Relaxed structures: ZnGeN2

In strained ZnGeN2, one N atom in 14 (next to 1 Ge and 3 Zn) was replaced by C, O or Si. All runs used one cell of 28 atoms, in which the atoms and the lattice normal to the strained plane relaxed.

ZnGeN2 (R3m), under -0.8% of biaxial strain in the (0001) plane (on the ordered crystal's own axes), relaxed in PBEsol (Quantum ESPRESSO):
{"group": "R3m", "cell": {"a": 3.158, "c": 15.811}, "sites": [["Ge", "3a", 0, 0, 0.9933], ["N", "3a", 0, 0, 0.3723], ["N", "3a", 0, 0, 0.8808], ["Zn", "3a", 0, 0, 0.5036]]}

C substituting for N (next to 1 Ge and 3 Zn) in ZnGeN2 (R3m), under -0.8% of biaxial strain in the (0001) plane (on the ordered crystal's own axes), 1 in 14, spin-polarized, relaxed in PBEsol (Quantum ESPRESSO):
{"group": "R3", "cell": {"a": 8.355, "c": 15.893}, "sites": [["C", "3a", 0, 0, 0.8777], ["Ge", "3a", 0, 0, 0.993], ["Ge", "9b", 0.0476, 0.2384, 0.6608], ["Ge", "9b", 0.1437, 0.7158, 0.9932], ["N", "3a", 0, 0, 0.3718], ["N", "9b", 0.048, 0.2369, 0.5481], ["N", "9b", 0.048, 0.241, 0.0404], ["N", "9b", 0.141, 0.7143, 0.3714], ["N", "9b", 0.1439, 0.714, 0.8805], ["Zn", "3a", 0, 0, 0.5029], ["Zn", "9b", 0.0477, 0.2399, 0.1704], ["Zn", "9b", 0.1423, 0.7143, 0.5033]]}

O substituting for N (next to 1 Ge and 3 Zn) in ZnGeN2 (R3m), under -0.8% of biaxial strain in the (0001) plane (on the ordered crystal's own axes), 1 in 14, relaxed in PBEsol (Quantum ESPRESSO):
{"group": "R3", "cell": {"a": 8.355, "c": 15.856}, "sites": [["Ge", "3a", 0, 0, 0.9993], ["Ge", "9b", 0.0482, 0.2382, 0.66], ["Ge", "9b", 0.1428, 0.7137, 0.9935], ["N", "3a", 0, 0, 0.3718], ["N", "9b", 0.0479, 0.2379, 0.0384], ["N", "9b", 0.048, 0.2398, 0.5474], ["N", "9b", 0.1438, 0.7179, 0.8808], ["N", "9b", 0.1444, 0.7147, 0.3721], ["O", "3a", 0, 0, 0.8855], ["Zn", "3a", 0, 0, 0.5033], ["Zn", "9b", 0.0501, 0.2382, 0.1701], ["Zn", "9b", 0.1358, 0.7164, 0.5009]]}

Si substituting for N (next to 1 Ge and 3 Zn) in ZnGeN2 (R3m), under -0.8% of biaxial strain in the (0001) plane (on the ordered crystal's own axes), 1 in 14, spin-polarized, relaxed in PBEsol (Quantum ESPRESSO):
{"group": "R3", "cell": {"a": 8.355, "c": 16.251}, "sites": [["Ge", "3a", 0, 0, 0.002], ["Ge", "9b", 0.0481, 0.2383, 0.6627], ["Ge", "9b", 0.1467, 0.718, 0.992], ["N", "3a", 0, 0, 0.3719], ["N", "9b", 0.0429, 0.2319, 0.5522], ["N", "9b", 0.0484, 0.2452, 0.0434], ["N", "9b", 0.136, 0.7154, 0.3699], ["N", "9b", 0.1474, 0.7109, 0.8819], ["Si", "3a", 0, 0, 0.8641], ["Zn", "3a", 0, 0, 0.5027], ["Zn", "9b", 0.0435, 0.2412, 0.1709], ["Zn", "9b", 0.1073, 0.7241, 0.4968]]}
